Crystal record: Cr2HgN (Pmmn)

Cr2HgN was derived from Cr2AuN (P21/m) by replacing Au by Hg.

Method
We optimised the atoms and lattice with plane-wave PBEsol in our DFT code, keeping the symmetry. We then ran the hybrid HSE06 (our DFT code) on the result. For comparison we relaxed it with the machine-learned potential PET-OMat-S.

Computing times, on virtual CPUs of a shared AMD EPYC server
Method | k-points | One run
PBEsol (our DFT code) | 14×10×5 | 2.2 min on 1 CPU
r2SCAN (VASP) | 14×10×5 | not given
OFR2 (VASP) | 14×10×5 | not given
HSE06 (our DFT code) | 11×8×4 | 3.2 min on 12 CPUs
PET-OMat-S | n/a | under 1 s on 1 CPU
PBEsol+DMFT (w2dynamics) | 12×10×4 | not given
One run is the wall time to compute the 8-atom cell from scratch, at fixed geometry with those k-points, plus any analysis of its bands, orbitals and charges, which differs between methods. DMFT's k-points and times are for primitive cells, which can have fewer atoms, and one run covers its bands and all the iterations of its loop.

HSE06 tends to make a metal's bands too wide and its moments too large, so a GGA is often nearer to measurement. The density of states is a broadened average over interpolated bands, and can be 20% or more from the value at the Fermi level itself. Bulk Cr2HgN was computed with parallel spins. At its relaxed geometry under PBEsol, the lower of two antiparallel starts ends within 15 meV per magnetic atom, so the true order is left open.

Structure
The crystal is orthorhombic (Pmmn). Its primitive cell in POSCAR format:
Cr2HgN
1.0
2.9459 0 0.019
0 3.7825 0
-0.0586 0 9.0989
N Cr Hg
2 4 2
Direct
0.75 0.25 0.904
0.25 0.75 0.096
0.25 0.25 0.0483
0.75 0.75 0.9517
0.25 0.25 0.7686
0.75 0.75 0.2314
0.25 0.25 0.3961
0.75 0.75 0.6039

Properties
Property | Method and value
Formation energy (eV/atom) | PBEsol gives −0.166, PET-OMat-S gives −0.095
Spin moment per atom (μB) | PBEsol gives 0.62, HSE06 gives 1.31
Volume per atom (Å³) | PBEsol gives 12.67, PET-OMat-S gives 13.50
Bulk modulus (GPa) | PET-OMat-S gives 112
Density of states at E_F (states/eV per atom) | PBEsol gives 0.73, HSE06 gives 0.19

It has no band gap in PBEsol, and the states at the Fermi level are mainly Cr d. It has none in HSE06 either. Local-orbital PBEsol in the program SIESTA disagrees on the formation energy, giving −0.371 eV/atom. The hybrid HSE12 in our DFT code has no result, as its electronic state failed the program's own checks. The hybrid HSE06 in the program VASP has no result, as it failed a test of convergence. Dynamical mean-field theory (PBEsol+DMFT in w2dynamics; U = 5.7 eV and J = 0.7 eV on Cr d; a static U of 6 eV on N p) describes the paramagnet at 600 K. Such results depend on U and J, and some true Mott insulators stay metals. The paramagnet is a bad metal, in which d electrons of Cr scatter too strongly to form quasiparticles, so it has no mass enhancement. It has unscreened d moments of up to 3.0 μB.

Stability
At 0 K, PBEsol finds no imaginary vibration at the zone centre.